Computed properties of BaSr2Te2S (C2/c)

BaSr2Te2S was modelled from BaSr2S3 (Immm) by rearranging the Sr and Ba atoms into a pattern of space group C2/c, then replacing 66.7% of the S by Te in an ordered pattern.

Structure relaxed by HSE06 in a DFT program. Relaxed separately: r2SCAN and r2SCAN+D3(BJ)+SOC.

Computing times, on virtual CPUs of a shared AMD EPYC server
Method | k-points | One run
HSE06 | 2×2×2 | 89 s on 1 CPU
r2SCAN | 4×4×4 | 2.4 min on 1 CPU
r2SCAN+D3(BJ)+SOC | 4×4×4 | 3.8 min on 8 CPUs
HSE12s | 2×2×2 | 2.1 min on 1 CPU
One run is the wall time to compute the 12-atom cell from scratch, at fixed geometry with those k-points, plus any analysis of its bands, orbitals and charges, which differs between methods. Semilocal runs correct the energies, forces and stresses of HSE06 and HSE12s for a coarse k-mesh, and a single run's time leaves them out.

The formation energy's elemental references include the S8 molecule. The HSE06 k-mesh is coarse, which can put its gap about 0.05 eV off.

Property | Method and value
Band gap (eV) | HSE06 gives 2.46, r2SCAN gives 2.11, r2SCAN+D3(BJ)+SOC gives 1.89
Formation energy (eV/atom) | HSE06 gives −2.046, r2SCAN gives −2.148, r2SCAN+D3(BJ)+SOC gives −2.176
Volume per atom (Å³) | HSE06 gives 36.18, r2SCAN gives 36.40, r2SCAN+D3(BJ)+SOC gives 35.73
Bulk modulus (GPa) | HSE06 gives 36, r2SCAN gives 37

In HSE06 the gap is indirect.

At 0 K, PBEsol in a DFT program finds a vibration that is very soft or unstable. Its HSE06 energy of mixing from BaSr2S3 and BaSr2Te3 in the C2/c structure is +43 meV/atom.

The crystal is monoclinic (C2/c). Its primitive cell in extended XYZ format, in Å:
12
Lattice="-2.3004 -3.3401 7.0375 2.324 3.3401 7.0298 -4.6191 6.6763 0.0077" pbc="T T T"
Te -2.252 0.077 7.033
Te -2.344 6.599 7.033
Te -0.03 3.261 9.383
Te -4.557 3.416 9.39
S 0.009 3.339 4.689
S -4.613 3.337 4.697
Sr -2.29 3.338 11.755
Sr 0.008 0 4.661
Sr 0.016 0 9.615
Sr -2.298 3.338 6.801
Ba -2.305 3.338 2.553
Ba 0.023 0 13.863